Relaxed structures: VTe5

In a sheet of VTe5, one Te atom in 30 (6-fold site) was replaced by P or Br. All runs used one cell of 36 atoms, in which the atoms and the in-plane lattice relaxed.

A sheet of VTe5, spin-polarized, relaxed in r2SCAN:
36
Lattice="13.637 0 0 0 11.8021 0 0 0 17.9369" pbc="T T F"
Te 2.082 1.967 6.454
Te 4.737 1.967 6.454
Te 2.082 5.901 6.454
Te 4.737 5.901 6.454
Te 2.082 9.835 6.454
Te 4.737 9.835 6.454
Te 10.228 0 7.821
Te 10.228 3.934 7.821
Te 10.228 7.868 7.821
V 3.409 0 8.072
V 3.409 3.934 8.072
V 3.409 7.868 8.072
Te 7.775 1.967 8.415
Te 12.68 1.967 8.415
Te 7.775 5.901 8.415
Te 12.68 5.901 8.415
Te 7.775 9.835 8.415
Te 12.68 9.835 8.415
Te 0.957 0 9.522
Te 5.862 0 9.522
Te 0.957 3.934 9.522
Te 5.862 3.934 9.522
Te 0.957 7.868 9.522
Te 5.862 7.868 9.522
V 10.228 1.967 9.865
V 10.228 5.901 9.865
V 10.228 9.835 9.865
Te 3.409 1.967 10.116
Te 3.409 5.901 10.116
Te 3.409 9.835 10.116
Te 8.9 0 11.483
Te 11.555 0 11.483
Te 8.9 3.934 11.483
Te 11.555 3.934 11.483
Te 8.9 7.868 11.483
Te 11.555 7.868 11.483

A sheet of VTe5, spin-polarized, relaxed in PBEsol:
36
Lattice="13.5108 0 0 0 11.4563 0 0 0 17.9369" pbc="T T F"
Te 2.043 1.909 6.623
Te 4.712 1.909 6.623
Te 2.043 5.728 6.623
Te 4.712 5.728 6.623
Te 2.043 9.547 6.623
Te 4.712 9.547 6.623
Te 10.133 0 7.72
Te 10.133 3.819 7.72
Te 10.133 7.638 7.72
V 3.378 0 8.18
V 3.378 3.819 8.18
V 3.378 7.638 8.18
Te 7.716 1.909 8.352
Te 12.551 1.909 8.352
Te 7.716 5.728 8.352
Te 12.551 5.728 8.352
Te 7.716 9.547 8.352
Te 12.551 9.547 8.352
Te 0.96 0 9.585
Te 5.795 0 9.585
Te 0.96 3.819 9.585
Te 5.795 3.819 9.585
Te 0.96 7.638 9.585
Te 5.795 7.638 9.585
V 10.133 1.909 9.757
V 10.133 5.728 9.757
V 10.133 9.547 9.757
Te 3.378 1.909 10.217
Te 3.378 5.728 10.217
Te 3.378 9.547 10.217
Te 8.798 0 11.314
Te 11.468 0 11.314
Te 8.798 3.819 11.314
Te 11.468 3.819 11.314
Te 8.798 7.638 11.314
Te 11.468 7.638 11.314

A sheet of VTe5, spin-polarized, relaxed in HSE06:
36
Lattice="13.5461 0 0 0 11.7121 0 0 0 17.9369" pbc="T T F"
Te 2.065 1.952 6.486
Te 4.708 1.952 6.486
Te 2.065 5.856 6.486
Te 4.708 5.856 6.486
Te 2.065 9.76 6.486
Te 4.708 9.76 6.486
Te 10.16 0 7.811
Te 10.16 3.904 7.811
Te 10.16 7.808 7.811
V 3.387 0 8.094
V 3.387 3.904 8.094
V 3.387 7.808 8.094
Te 7.71 1.952 8.417
Te 12.61 1.952 8.417
Te 7.71 5.856 8.417
Te 12.61 5.856 8.417
Te 7.71 9.76 8.417
Te 12.61 9.76 8.417
Te 0.936 0 9.52
Te 5.837 0 9.52
Te 0.936 3.904 9.52
Te 5.837 3.904 9.52
Te 0.936 7.808 9.52
Te 5.837 7.808 9.52
V 10.16 1.952 9.843
V 10.16 5.856 9.843
V 10.16 9.76 9.843
Te 3.387 1.952 10.126
Te 3.387 5.856 10.126
Te 3.387 9.76 10.126
Te 8.838 0 11.451
Te 11.481 0 11.451
Te 8.838 3.904 11.451
Te 11.481 3.904 11.451
Te 8.838 7.808 11.451
Te 11.481 7.808 11.451

P substituting for Te (6-fold site) in a sheet of VTe5, 1 in 30, spin-polarized, relaxed in r2SCAN:
36
Lattice="13.4345 0 0 0 11.7508 0 0 0 17.9369" pbc="T T F"
Te 2.029 1.958 6.287
Te 4.688 1.958 6.287
Te 2.028 5.889 6.43
Te 4.689 5.889 6.43
Te 2.028 9.779 6.43
Te 4.689 9.779 6.43
Te 10.076 3.94 7.862
Te 10.076 7.834 7.907
Te 10.076 11.728 7.862
V 3.359 0.067 7.96
V 3.359 3.849 7.96
V 3.359 7.834 8.065
Te 7.639 1.958 8.404
Te 12.513 1.958 8.404
Te 7.635 5.846 8.492
Te 12.517 5.846 8.492
Te 7.635 9.822 8.492
Te 12.517 9.822 8.492
Te 1.081 0.125 9.547
Te 5.636 0.125 9.547
Te 1.081 3.792 9.547
Te 5.636 3.792 9.547
Te 0.96 7.834 9.568
Te 5.758 7.834 9.568
P 3.359 1.958 9.651
V 10.076 1.958 9.89
V 10.076 5.874 9.941
V 10.076 9.794 9.941
Te 3.359 5.819 10.103
Te 3.359 9.849 10.103
Te 8.749 0.016 11.528
Te 11.403 0.016 11.528
Te 8.749 3.901 11.528
Te 11.403 3.901 11.528
Te 8.748 7.834 11.559
Te 11.404 7.834 11.559

P substituting for Te (6-fold site) in a sheet of VTe5, 1 in 30, spin-polarized, relaxed in PBEsol:
36
Lattice="13.5359 0 0 0 11.1145 0 0 0 17.9369" pbc="T T F"
Te 2.029 1.852 6.517
Te 4.739 1.852 6.517
Te 2.041 5.533 6.738
Te 4.727 5.533 6.738
Te 2.041 9.287 6.738
Te 4.727 9.287 6.738
Te 10.152 3.749 7.627
Te 10.152 7.41 7.639
Te 10.152 11.07 7.627
V 3.384 0.171 8.194
Te 7.731 1.852 8.232
Te 12.573 1.852 8.232
V 3.384 3.533 8.194
Te 7.742 5.57 8.33
Te 12.561 5.57 8.33
V 3.384 7.41 8.309
Te 7.742 9.25 8.33
Te 12.561 9.25 8.33
Te 1.095 0.172 9.686
Te 5.673 0.172 9.686
V 10.152 1.852 9.658
Te 1.095 3.533 9.686
Te 5.673 3.533 9.686
V 10.152 5.589 9.735
Te 0.97 7.41 9.708
Te 5.798 7.41 9.708
V 10.152 9.23 9.735
P 3.384 1.852 10.017
Te 3.384 5.463 10.297
Te 3.384 9.357 10.297
Te 8.809 0.01 11.241
Te 11.495 0.01 11.241
Te 8.809 3.695 11.241
Te 11.495 3.695 11.241
Te 8.806 7.41 11.318
Te 11.498 7.41 11.318

P substituting for Te (6-fold site) in a sheet of VTe5, 1 in 30, spin-polarized, relaxed in HSE06:
36
Lattice="13.3524 0 0 0 11.6567 0 0 0 17.9369" pbc="T T F"
Te 2.015 1.943 6.323
Te 4.661 1.943 6.323
Te 2.014 5.843 6.461
Te 4.662 5.843 6.461
Te 2.014 9.699 6.461
Te 4.662 9.699 6.461
Te 10.014 3.91 7.85
Te 10.014 11.632 7.85
Te 10.014 7.771 7.898
V 3.338 0.062 7.982
V 3.338 3.824 7.982
V 3.338 7.771 8.091
Te 7.58 1.943 8.402
Te 12.449 1.943 8.402
Te 7.574 5.798 8.495
Te 12.454 5.798 8.495
Te 7.574 9.744 8.495
Te 12.454 9.744 8.495
Te 1.057 0.123 9.543
Te 5.62 0.123 9.543
Te 1.057 3.763 9.543
Te 5.62 3.763 9.543
Te 0.941 7.771 9.568
Te 5.735 7.771 9.568
P 3.338 1.943 9.667
V 10.014 1.943 9.864
V 10.014 5.826 9.919
V 10.014 9.716 9.919
Te 3.338 5.769 10.116
Te 3.338 9.773 10.116
Te 8.694 0.017 11.495
Te 11.335 0.017 11.495
Te 8.694 3.869 11.495
Te 11.335 3.869 11.495
Te 8.693 7.771 11.526
Te 11.336 7.771 11.526

Br substituting for Te (6-fold site) in a sheet of VTe5, 1 in 30, spin-polarized, relaxed in r2SCAN:
36
Lattice="13.7917 0 0 0 11.7025 0 0 0 17.9369" pbc="T T F"
Te 2.118 1.95 6.507
Te 4.778 1.95 6.507
Te 2.119 5.847 6.51
Te 4.777 5.847 6.51
Te 2.119 9.756 6.51
Te 4.777 9.756 6.51
Te 10.344 0.001 7.779
Te 10.344 3.899 7.779
Te 10.344 7.802 7.781
V 3.448 0.005 8.13
V 3.448 3.896 8.13
V 3.448 7.802 8.119
Te 7.955 1.95 8.34
Te 12.732 1.95 8.34
Te 7.858 5.879 8.407
Te 12.83 5.879 8.407
Te 7.858 9.724 8.407
Te 12.83 9.724 8.407
Te 0.86 3.935 9.509
Te 6.036 3.935 9.509
Te 0.86 11.668 9.509
Te 6.036 11.668 9.509
Te 1.041 7.802 9.606
Te 5.855 7.802 9.606
V 10.344 1.95 9.841
V 10.344 5.844 9.836
V 10.344 9.759 9.836
Br 3.448 1.95 9.976
Te 3.448 5.84 10.168
Te 3.448 9.764 10.168
Te 9.01 0.001 11.449
Te 11.677 0.001 11.449
Te 9.01 3.9 11.449
Te 11.677 3.9 11.449
Te 9.017 7.802 11.459
Te 11.671 7.802 11.459

Br substituting for Te (6-fold site) in a sheet of VTe5, 1 in 30, spin-polarized, relaxed in PBEsol:
36
Lattice="13.6118 0 0 0 11.3978 0 0 0 17.9369" pbc="T T F"
Te 2.068 1.9 6.668
Te 4.738 1.9 6.668
Te 2.07 5.692 6.675
Te 4.736 5.692 6.675
Te 2.07 9.505 6.675
Te 4.736 9.505 6.675
Te 10.209 3.801 7.689
Te 10.209 7.599 7.683
Te 10.209 11.397 7.689
V 3.403 0.006 8.244
V 3.403 3.793 8.244
V 3.403 7.599 8.233
Te 7.823 1.9 8.291
Te 12.595 1.9 8.291
Te 7.765 5.733 8.349
Te 12.652 5.733 8.349
Te 7.765 9.464 8.349
Te 12.652 9.464 8.349
Te 0.878 3.824 9.564
Te 5.928 3.824 9.564
Te 0.878 11.373 9.564
Te 5.928 11.373 9.564
V 10.209 1.9 9.727
V 10.209 5.692 9.727
Te 1.006 7.599 9.655
Te 5.8 7.599 9.655
V 10.209 9.505 9.727
Br 3.403 1.9 10.062
Te 3.403 5.686 10.259
Te 3.403 9.511 10.259
Te 8.87 0.002 11.288
Te 11.548 0.002 11.288
Te 8.87 3.797 11.288
Te 11.548 3.797 11.288
Te 8.877 7.599 11.294
Te 11.541 7.599 11.294

Br substituting for Te (6-fold site) in a sheet of VTe5, 1 in 30, spin-polarized, relaxed in HSE06:
36
Lattice="13.6433 0 0 0 11.7061 0 0 0 17.9369" pbc="T T F"
Te 2.088 5.99 6.432
Te 4.734 5.99 6.432
Te 2.088 9.619 6.432
Te 4.734 9.619 6.432
Te 2.086 1.951 6.503
Te 4.736 1.951 6.503
Te 10.232 0.002 7.818
Te 10.232 3.9 7.818
Te 10.232 7.804 7.803
V 3.411 7.804 8.109
V 3.411 0.066 8.156
V 3.411 3.836 8.156
Te 7.844 1.951 8.405
Te 12.621 1.951 8.405
Te 7.759 5.882 8.431
Te 12.705 5.882 8.431
Te 7.759 9.726 8.431
Te 12.705 9.726 8.431
Te 0.826 3.935 9.495
Te 5.996 3.935 9.495
Te 0.826 11.673 9.495
Te 5.996 11.673 9.495
Te 1.011 7.804 9.567
Te 5.81 7.804 9.567
V 10.232 5.85 9.849
V 10.232 9.758 9.849
V 10.232 1.951 9.868
Br 3.411 1.951 10.029
Te 3.411 5.847 10.142
Te 3.411 9.762 10.142
Te 8.907 3.906 11.455
Te 11.557 3.906 11.455
Te 8.914 7.804 11.459
Te 11.551 7.804 11.459
Te 8.907 11.702 11.455
Te 11.557 11.702 11.455
